Monoclinic Sn11Si from first principles

This crystal was modelled from Ge (P43212) by replacing Ge by Si, then replacing 91.7% of the Si by Sn in an ordered pattern.

Structure relaxed by HSE06 in the program VASP. Relaxed separately: r2SCAN (VASP) and the machine-learned potential MACE-MPA-0.

Computing times, on virtual CPUs of a shared Intel Xeon server
Method | k-points | One run
HSE06 (VASP) | 2×2×2 | 7.5 min on 8 CPUs
r2SCAN (VASP) | 5×5×4 | 4.8 min on 4 CPUs
r2SCAN+rVV10 (VASP) | 5×5×4 | 6.7 min on 4 CPUs
SCAN0 (VASP) | 3×3×2 | 15 min on 16 CPUs
MACE-MPA-0 | n/a | under 1 s on 1 CPU
One run is the wall time to compute the 12-atom cell from scratch, at fixed geometry with those k-points, plus any analysis of its bands, orbitals and charges, which differs between methods. Semilocal runs correct the energies, forces and stresses of HSE06 (VASP) for a coarse k-mesh, and a single run's time leaves them out.

Optical values are for the mean permittivity over polarisations, from direct transitions, broadened by 0.1 eV or more, and lack excitons, local fields and phonons. They have a k-mesh of their own (8×8×6), which can leave them a few per cent off. For HSE06 they come from its own bands, often on a coarser mesh. The onset of absorption is not the band gap. In tests on known crystals, it was typically 23% too low in PBEsol and 8% too low in r2SCAN, but 9% too high with the hybrid HSE06. The HSE06 k-mesh is coarse, which can put its gap about 0.1 eV off.

The crystal is monoclinic (C2). Its primitive cell in extended XYZ format, in Å:
12
Lattice="6.6951 0.0223 -0.0581 0.0223 6.6951 -0.0581 -0.0685 -0.0685 7.9282" pbc="T T T"
Sn 0.525 0.586 7.913
Sn 2.696 3.919 5.888
Sn 6.028 6.089 3.863
Sn 0.953 4.527 0.093
Sn 5.527 4.198 5.946
Sn 5.715 2.238 3.837
Sn 1.298 2.456 2.085
Sn 4.227 5.385 1.763
Sn 2.156 5.73 3.755
Sn 2.417 1.088 5.83
Sn 4.445 0.968 0.011
Si 3.941 2.742 1.924

At 0 K, MACE-MPA-0 finds no imaginary vibration in a supercell of 48 atoms. In HSE06 it is unstable against its elements.

Band gap (eV): HSE06 gives 0.50, r2SCAN gives 0.31
Formation energy (eV/atom): HSE06 gives 0.130, r2SCAN gives 0.134, MACE-MPA-0 gives 0.119
Volume per atom (Å³): HSE06 gives 29.61, r2SCAN gives 30.00, MACE-MPA-0 gives 30.46
Onset of strong absorption (10 per μm), in eV: HSE06 gives 1.06, r2SCAN gives 0.89
Reflectance at 589 nm (%): HSE06 gives 61.6, r2SCAN gives 64.1

SCAN0 typically makes a semiconductor's gap 0.7 eV too wide. The hybrid SCAN0 in the program VASP disagrees on the band gap, giving 1.02 eV. PBEsol in the program GPAW disagrees on the band gap, giving 0.00 eV.